Relaxed structures: HfPt2S6

In HfPt2S6, every Hf atom was replaced by Nb, Mo or W. Each began in the structure of HfPt2S6, and the atoms and the lattice relaxed within its symmetry.

HfPt2S6 (C2/m), relaxed in r2SCAN+rVV10 (our DFT code):
{"group": "C2/m", "cell": {"a": 11.77, "b": 3.566, "c": 9.873, "beta": 116.58}, "sites": [["Hf", "2a", 0, 0, 0], ["Pt", "4i", 0.1651, 0.5, 0.3326], ["S", "4i", 0.0114, 0, 0.2646], ["S", "4i", 0.1704, 0.5, 0.0887], ["S", "4i", 0.1839, 0.5, 0.5811]]}

HfPt2S6 (C2/m), relaxed in SCAN+rVV10 (VASP):
{"group": "C2/m", "cell": {"a": 11.728, "b": 3.547, "c": 9.856, "beta": 116.79}, "sites": [["Hf", "2a", 0, 0, 0], ["Pt", "4i", 0.1654, 0.5, 0.3327], ["S", "4i", 0.0122, 0, 0.2641], ["S", "4i", 0.1707, 0.5, 0.0894], ["S", "4i", 0.184, 0.5, 0.5798]]}

NbPt2S6 (C2/m), unstable to distortion according to a learned potential, relaxed in r2SCAN+rVV10 (our DFT code):
{"group": "C2/m", "cell": {"a": 11.664, "b": 3.51, "c": 9.845, "beta": 116.25}, "sites": [["Nb", "2a", 0, 0, 0], ["Pt", "4i", 0.1655, 0.5, 0.3319], ["S", "4i", 0.0078, 0, 0.2557], ["S", "4i", 0.1685, 0.5, 0.0863], ["S", "4i", 0.1805, 0.5, 0.5791]]}

MoPt2S6 (C2/m), spin-polarized, unstable to distortion according to a learned potential, relaxed in r2SCAN+rVV10 (our DFT code):
{"group": "C2/m", "cell": {"a": 11.413, "b": 3.47, "c": 9.968, "beta": 114.8}, "sites": [["Mo", "2a", 0, 0, 0], ["Pt", "4i", 0.1679, 0.5, 0.3344], ["S", "4i", 0.009, 0, 0.2522], ["S", "4i", 0.1672, 0.5, 0.0922], ["S", "4i", 0.176, 0.5, 0.5766]]}

WPt2S6 (C2/m), unstable to distortion according to a learned potential, relaxed in rVV10 (our DFT code):
{"group": "C2/m", "cell": {"a": 11.401, "b": 3.526, "c": 10.016, "beta": 114.26}, "sites": [["Pt", "4i", 0.1677, 0.5, 0.3339], ["S", "4i", 0.0045, 0, 0.2452], ["S", "4i", 0.1664, 0.5, 0.0862], ["S", "4i", 0.1729, 0.5, 0.5764], ["W", "2a", 0, 0, 0]]}

WPt2S6 (C2/m), unstable to distortion according to a learned potential, relaxed in SCAN+rVV10 (VASP):
{"group": "C2/m", "cell": {"a": 11.497, "b": 3.449, "c": 9.826, "beta": 114.82}, "sites": [["Pt", "4i", 0.168, 0.5, 0.3344], ["S", "4i", 0.01, 0, 0.2494], ["S", "4i", 0.164, 0.5, 0.0863], ["S", "4i", 0.1778, 0.5, 0.578], ["W", "2a", 0, 0, 0]]}
